Computed properties of In3BP2As2 (Cm)

In3BP2As2 was built from In3GaP2As2 (Cm; itself made from InP by substitution) by replacing Ga by B.

How was it computed?
The geometry is from PBE (VASP, 520 eV cutoff) under symmetry constraints. Values from the machine-learned potential PET-MAD-S 1.6 follow a separate relaxation.

Computing times, on virtual CPUs of a shared server
Method | k-points | One run
PBE (VASP) | 7×7×4 | not given
r2SCAN (GPAW) | 7×7×4 | 6.4 min on 8 CPUs
PET-MAD-S 1.6 | n/a | under 1 s on 1 CPU
One run is the wall time to compute the 8-atom cell from scratch, at fixed geometry with those k-points, plus any analysis of its bands, orbitals and charges, which differs between methods.

A machine-learned potential finds that this structure, once disturbed, distorts and gains at least 29 meV per atom. The formation energy's elemental references include orthorhombic P.

Where are the atoms?
The crystal is monoclinic (Cm). Its primitive cell in POSCAR format:
In3BP2As2
1.0
1.105 -6.5862 -2.0061
1.105 -6.5862 2.0061
-7.1038 -0.072 0
P B As In
2 1 2 3
Direct
0.2944 0.2944 0.3869
0.5961 0.5961 0.2014
0.7448 0.7448 0.2473
0.8097 0.8097 0.9899
0.053 0.053 0.6839
0.0108 0.0108 0.0268
0.4886 0.4886 0.471
0.2526 0.2526 0.7429

B has 1 As at 2.14 and 3 P at 1.96 to 2.29 Å.

What does the calculation predict?
Property | PBE | PET-MAD-S 1.6
Formation energy (eV/atom) | −0.008 | −0.128
Volume per atom (Å³) | 23.50 | 22.79
Bulk modulus (GPa) | n/a | 70

It has no band gap in PBE.

What is known of its stability?
At 0 K, PET-MAD-S 1.6 finds no imaginary vibration in a supercell of 64 atoms.